Trigonal Gd4Ir9Si5 from first principles

The starting structure is that of Y4Rh9Si5 (R-3m), with Y replaced by Gd, and Rh replaced by Ir.

Method
VASP relaxed the atoms and the lattice in PBE+U, with PBE PAW potentials (Si, Gd, Ir), a 520 eV cutoff, Gaussian smearing of 0.1 eV, U = 6 eV on Gd f and 6×6×6 k-points along the computed cell's own vectors. The spins are collinear and spin–orbit coupling is left out, so no moment has an orbital part. An atom's moment is the part within a sphere round it, so the atoms' moments needn't add up to the cell's. In a test, a search of spin orders like the one below ended with antiparallel spins for three in four known antiferromagnets, and with parallel ones for seven in eight ferromagnets.

Computing times, on virtual CPUs of a shared Intel Xeon server
Method | k-points | Work | Runs | Total CPU time
PBE+U (VASP) | 6×6×6 | 1 cell of 18 atoms, relaxed | 5 | 13 h
A total includes any relaxation, mostly from another method's geometry, and further runs for band edges, spin states, other properties or references, whose cells and meshes can differ.

The PBE+U formation energy is against the pure elements, each relaxed by the same method, and has no fitted corrections. In a test on known compounds, such values lay typically 0.05 eV per atom from measured enthalpies, and over 0.18 in one case of ten. It doesn't show whether the crystal is stable against other compounds.

Results
Net spin moment of the 18-atom cell: PBE+U gives 28.33 μB
Formation energy: PBE+U gives −0.929 eV/atom
Volume: PBE+U gives 16.99 Å³ per atom

In PBE+U the state given has parallel spins, and no gap or one of under 0.1 eV. Its spins started with sizes of 7 μB on Gd. The crystal was first relaxed from a start with parallel spins, and two other patterns of signs were then tried at that geometry. The first state is the one given. The nearest other had antiparallel spins that don't cancel, with a net moment of 14.21 μB for this cell, and lay 2 meV per atom of Gd above it. So small a difference leaves the true order open. The relaxation kept the symmetry of the atoms and their starting spins. Any distortions of under 0.02 Å were then averaged out.

Structure
The crystal is trigonal, R-3m (No. 166, hexagonal axes), with a = 5.570 Å, c = 34.144 Å. These and the sites are of the conventional cell, and the computed one has 18 atoms.

Element | Site | Position | Spin moment in PBE+U (μB)
Si | 6c | 0, 0, 0.2786 | −0.01
Si | 3b | 0, 0, 1/2 | −0.01
Si | 6c | 0, 0, 0.3883 | 0.00
Gd | 6c | 0, 0, 0.0509 | 6.89
Gd | 6c | 0, 0, 0.1482 | 6.90
Ir | 18h | 0.5003, 0.0006, 0.1081 | −0.05
Ir | 9e | 0, 1/2, 0 | −0.04